Crystal record: TiAl5TaMn2 (Cm)

This crystal was derived from Ti6TaMn2 (C2/m) by replacing 83.3% of the Ti by Al in an ordered pattern.

Method
VASP relaxed the cell in r2SCAN, with PBE PAW potentials (Al, Ti_sv, Mn_pv, Ta_pv), a 500 eV cutoff, Gaussian smearing of 0.1 eV. A copy was also relaxed with PBEsol (VASP).

Computing times, on virtual CPUs of a shared Intel Xeon server
Method | k-points | One run
r2SCAN (VASP) | 12×12×4 | not given
r2SCAN (GPAW) | 12×12×4 | 7.8 min on 8 CPUs
PBEsol (VASP) | 12×12×4 | not given
One run is the wall time to compute the 9-atom cell from scratch, at fixed geometry with those k-points, plus any analysis of its bands, orbitals and charges, which differs between methods.

The properties listed below are for a state with no moment on Mn. The formation energy's elemental references include antiferromagnetic fcc Mn. The density of states is a broadened average over interpolated bands, and can be 20% or more from the value at the Fermi level itself.

Structure
{"space_group": "Cm (No. 8)", "abc_angstrom": [9.655, 3.072, 9.231], "angles": [90, 109.33, 90], "sites": [["Al", "2a", 0.9835, 0, 0.673], ["Al", "2a", 0.0227, 0, 0.3293], ["Al", "2a", 0.6748, 0, 0.8834], ["Al", "2a", 0.322, 0, 0.1205], ["Ti", "2a", 0.6737, 0, 0.573], ["Al", "2a", 0.3276, 0, 0.4269], ["Mn", "2a", 0.6674, 0, 0.2112], ["Mn", "2a", 0.3291, 0, 0.7795], ["Ta", "2a", 0.9992, 0, 0.0032]]}

Properties
Method | Formation energy (eV/atom) | Volume per atom (Å³) | Density of states within 0.4 eV of E_F (states/eV per atom)
r2SCAN | −0.147 | 14.35 | 0.57
PBEsol | −0.206 | 14.26 | 0.65

It has no band gap in r2SCAN, and the states at the Fermi level are mainly Mn d and Ti d. The machine-learned potential SevenNet-0 has no result, as it relaxes the crystal to another structure.

Stability
Its r2SCAN energy of mixing from Ti6TaMn2 and Al6TaMn2 in the C2/m structure is −85 meV/atom.